Relaxed structures: MgCu2SiS4

The amount of Pt in MgCu2SiS4 was varied, by putting it in place of one Cu atom in cells of 64, 32 and 16 atoms. In each cell the atoms and the lattice relaxed.

MgCu2SiS4 (Pmn21), relaxed in LDA (GPAW):
{"group": "Pmn2_1", "cell": {"a": 7.455, "b": 6.292, "c": 6.083}, "sites": [["Cu", "4b", 0.248, 0.1773, 0.0003], ["Mg", "2a", 0, 0.3428, 0.4907], ["S", "2a", 0, 0.3533, 0.8912], ["S", "2a", 0, 0.6984, 0.3436], ["S", "4b", 0.2298, 0.8412, 0.8672], ["Si", "2a", 0, 0.6783, 0.9926]]}

Pt substituting for Cu in MgCu2SiS4 (Pmn21), 6.25% Pt, spin-polarized, relaxed in r2SCAN (our DFT code):
64
Lattice="7.5343 -6.4136 -6.2151 -7.5053 -6.4657 -6.1256 -7.462 6.4267 -6.1395" pbc="T T T"
Si -3.726 -8.505 -15.371
Cu -5.552 -5.263 -15.412
S -3.677 -4.103 -14.711
S -5.414 -7.445 -14.588
S -7.458 -4.472 -14.404
Cu -1.824 -7.583 -12.394
Si 0.071 -10.791 -12.295
Cu -5.638 -7.585 -12.307
Si -7.512 -4.367 -12.265
Si 0.029 -4.436 -12.267
Mg -3.736 -4.213 -12.251
Cu -9.325 -1.153 -12.296
Cu -1.712 -1.157 -12.322
Cu -5.59 -1.147 -12.305
S 0.03 -8.733 -11.689
S -7.462 -2.317 -11.622
S -5.783 -5.396 -11.516
S -1.712 -5.443 -11.534
S -0.024 -2.435 -11.469
S -3.696 -8.442 -11.407
S -11.256 -1.915 -11.313
S -3.667 -1.947 -11.331
Si -3.648 -8.542 -9.276
Cu -1.849 -5.328 -9.252
Cu -1.816 1.138 -9.297
Mg 0.082 -8.663 -9.228
Si 3.815 -8.486 -9.214
Cu 1.931 -5.3 -9.248
Cu -5.556 -5.226 -9.249
Mg -7.467 -2.245 -9.155
Si -3.693 -2.051 -9.183
Cu -9.379 1.113 -9.22
Cu -5.584 1.141 -9.205
Mg 0.045 -2.201 -9.017
S -5.327 -7.416 -8.571
S -3.683 -4.097 -8.552
S 3.79 -4.09 -8.62
S -3.679 2.317 -8.632
S -1.961 -7.505 -8.456
S 2.09 -7.466 -8.445
S -9.518 -1.066 -8.448
S -5.429 -1.046 -8.425
S -2.001 -0.997 -8.407
S -7.479 -4.494 -8.23
S 0.034 -4.483 -8.229
S -7.497 1.918 -8.199
Pt -5.796 4.793 -6.459
Mg 3.781 -4.248 -6.158
Mg -3.881 2.324 -6.18
Si 0.016 -4.362 -6.089
Mg -3.762 -4.202 -6.079
Cu -5.615 -1.18 -6.144
Cu -1.813 -1.083 -6.117
S -1.715 -5.391 -5.355
S 1.737 -5.398 -5.351
S 5.849 -5.378 -5.427
S 0.032 -2.314 -5.431
S -1.764 1.123 -5.396
S -5.767 -5.368 -5.323
S -5.771 0.978 -5.311
S -3.706 -1.956 -5.138
Cu -1.871 1.142 -3.105
Mg 0.085 -2.225 -2.914
S -1.995 -1.034 -2.258

Pt substituting for Cu in MgCu2SiS4 (Pmn21), 6.25% Pt, spin-polarized, relaxed in PBEsol (our DFT code):
64
Lattice="7.5057 -6.3399 -6.1696 -7.4842 -6.4004 -6.0804 -7.4334 6.3621 -6.1038" pbc="T T T"
Si -3.702 -8.408 -15.258
Cu -5.537 -5.207 -15.325
S -3.675 -4.083 -14.631
S -5.391 -7.343 -14.468
S -7.433 -4.451 -14.329
Cu -1.812 -7.504 -12.298
Si 0.057 -10.691 -12.211
Cu -5.625 -7.516 -12.219
Si 0.031 -4.376 -12.179
Si -7.5 -4.328 -12.184
Mg -3.732 -4.17 -12.17
Cu -9.284 -1.14 -12.215
Cu -5.57 -1.138 -12.222
Cu -1.722 -1.141 -12.249
S 0.036 -8.624 -11.621
S -7.431 -2.269 -11.558
S -5.771 -5.358 -11.428
S -1.711 -5.392 -11.442
S -0.029 -2.367 -11.399
S -3.684 -8.324 -11.345
S -3.654 -1.898 -11.273
S -11.202 -1.852 -11.239
Mg 0.082 -8.571 -9.162
Si -3.637 -8.446 -9.21
Si 3.797 -8.391 -9.15
Cu -1.843 -5.263 -9.186
Cu -5.54 -5.155 -9.191
Cu 1.922 -5.228 -9.176
Cu -9.347 1.108 -9.157
Cu -1.808 1.136 -9.238
Mg -7.434 -2.224 -9.093
Si -3.677 -2.021 -9.12
Cu -5.564 1.144 -9.14
Mg 0.053 -2.167 -8.944
S 3.781 -4.068 -8.569
S -3.664 2.274 -8.593
S -5.308 -7.311 -8.499
S -3.671 -4.076 -8.506
S -1.952 -7.405 -8.38
S 2.077 -7.364 -8.371
S -9.469 -1.036 -8.372
S -5.411 -1.012 -8.356
S -1.989 -0.962 -8.336
S -7.462 -4.481 -8.195
S 0.029 -4.456 -8.185
S -7.471 1.877 -8.16
Pt -5.761 4.784 -6.405
Mg -3.909 2.334 -6.152
Mg 3.754 -4.202 -6.111
Cu -5.592 -1.177 -6.103
Cu -1.805 -1.071 -6.072
Si 0.007 -4.311 -6.041
Mg -3.774 -4.176 -6.033
S 5.813 -5.336 -5.378
S 0.03 -2.256 -5.391
S -1.783 1.11 -5.361
S -5.765 -5.39 -5.293
S 1.723 -5.358 -5.294
S -1.721 -5.348 -5.302
S -5.75 0.949 -5.257
S -3.69 -1.92 -5.124
Cu -1.868 1.135 -3.096
Mg 0.097 -2.193 -2.861
S -1.989 -1.005 -2.236

Pt substituting for Cu in MgCu2SiS4 (Pmn21), 12.5% Pt, spin-polarized, relaxed in r2SCAN (our DFT code):
32
Lattice="0.0297 -6.4727 -6.1778 0.1172 6.4931 -6.1997 7.5689 0.063 -6.2799" pbc="T T T"
Cu 5.78 1.209 -15.598
S 5.663 -0.956 -14.729
S 7.639 2.037 -14.544
Si 7.593 -4.309 -12.37
Cu 5.76 -1.096 -12.434
Si 7.623 2.103 -12.399
Mg 3.841 2.265 -12.365
S 5.809 -5.3 -11.68
S 7.607 -2.246 -11.735
S 5.898 1.083 -11.65
S 7.59 4.114 -11.608
S 1.836 1.118 -11.546
S 3.849 -1.847 -11.414
Cu 5.755 1.175 -9.369
Si 3.983 4.43 -9.373
Si 3.856 -2.005 -9.255
Cu 1.99 1.238 -9.28
Mg 0.149 -2.218 -9.05
S 3.913 2.397 -8.712
S 2.291 5.538 -8.662
S 3.844 -4.055 -8.632
S 2.162 -0.954 -8.469
S 5.605 -0.987 -8.543
Pt 1.793 4.85 -6.535
Mg 3.669 2.412 -6.264
Cu 1.901 -1.149 -6.186
Cu 5.801 -1.05 -6.243
S 1.794 1.042 -5.388
S 3.877 -1.943 -5.306
Cu 1.961 1.241 -3.112
Mg 0.098 -2.249 -2.942
S 0.047 1.98 -2.063

Pt substituting for Cu in MgCu2SiS4 (Pmn21), 12.5% Pt, spin-polarized, relaxed in PBEsol (our DFT code):
32
Lattice="0.0192 -6.3926 -6.1256 0.1257 6.432 -6.167 7.5398 0.0832 -6.236" pbc="T T T"
Cu 5.756 1.228 -15.495
S 5.645 -0.899 -14.613
S 7.612 2.015 -14.469
Si 7.537 -4.249 -12.275
Cu 5.761 -1.067 -12.35
Si 7.596 2.117 -12.32
Mg 3.8 2.238 -12.271
S 5.737 -5.214 -11.587
S 5.874 1.084 -11.567
S 1.804 1.041 -11.478
S 7.564 4.136 -11.545
S 3.856 -1.761 -11.333
Cu 5.737 1.186 -9.315
Si 3.979 4.401 -9.32
Si 3.856 -1.961 -9.18
Cu 1.983 1.236 -9.237
Mg 0.161 -2.18 -8.978
S 3.893 2.358 -8.687
S 3.828 -4.019 -8.567
S 2.299 5.523 -8.598
S 5.598 -0.932 -8.464
S 2.161 -0.906 -8.389
Pt 1.814 4.849 -6.478
Cu 5.764 -1.009 -6.195
Mg 3.6 2.438 -6.249
Cu 1.894 -1.135 -6.14
S 0.054 -2.266 -5.407
S 3.864 -1.896 -5.291
S 1.788 1.024 -5.337
Cu 1.953 1.255 -3.09
Mg 0.118 -2.22 -2.883
S 0.041 1.935 -2.069

Pt substituting for Cu in MgCu2SiS4 (Pmn21), 25% Pt, relaxed in r2SCAN (our DFT code):
16
Lattice="-0.1093 -0.0341 6.1577 0.1221 6.5851 -0.0352 -7.4292 -0.1474 0.1359" pbc="T T T"
Cu -1.568 5.393 0.012
Si -0.021 2.047 0.105
S -1.8 1.053 0.766
S -5.719 0.933 0.942
S 0.002 4.072 0.922
S -3.558 4.599 0.937
Cu -1.915 1.088 3.047
Si -3.585 4.44 3.094
Cu -5.576 1.167 3.204
Mg -7.244 4.119 3.591
S -3.698 2.394 3.739
S -1.899 5.507 3.862
S -5.249 5.553 3.86
S -0.093 1.955 4.112
Pt -5.858 4.778 5.969
Mg -4.023 2.309 6.19

Pt substituting for Cu in MgCu2SiS4 (Pmn21), 25% Pt, relaxed in PBEsol (our DFT code):
16
Lattice="-0.1039 -0.0485 6.1158 0.1459 6.5056 -0.0502 -7.3847 -0.1737 0.1294" pbc="T T T"
Si -0.039 2.008 0.098
S -1.829 1.03 0.752
S -5.705 0.818 0.925
S 0.035 4.032 0.918
S -3.479 4.556 0.905
Cu -1.904 1.053 3.006
Si -3.522 4.365 3.06
Cu -5.544 1.133 3.158
Mg -7.139 4.024 3.581
S -3.675 2.313 3.686
S -1.838 5.439 3.831
S -5.177 5.488 3.843
S -0.097 1.891 4.06
Pt -5.767 4.728 5.958
Mg -4.075 2.273 6.123
Cu -1.615 5.285 6.102

Pt substituting for Cu in MgCu2SiS4 (Pmn21), 25% Pt, relaxed in LDA (GPAW):
16
Lattice="-0.1028 -0.0553 6.0682 0.1427 6.4374 -0.0577 -7.3286 -0.1698 0.1282" pbc="T T T"
Cu -1.515 5.279 -0.019
Si -0.041 1.993 0.091
S -1.82 1.015 0.751
S -5.659 0.803 0.911
S 0.033 4.005 0.91
S -3.455 4.495 0.885
Cu -1.89 1.036 2.985
Si -3.494 4.309 3.031
Cu -5.503 1.113 3.125
Mg -7.087 3.989 3.543
S -3.65 2.271 3.663
S -5.142 5.43 3.805
S -1.821 5.381 3.801
S -0.095 1.875 4.015
Pt -5.722 4.703 5.915
Mg -4.029 2.222 6.074
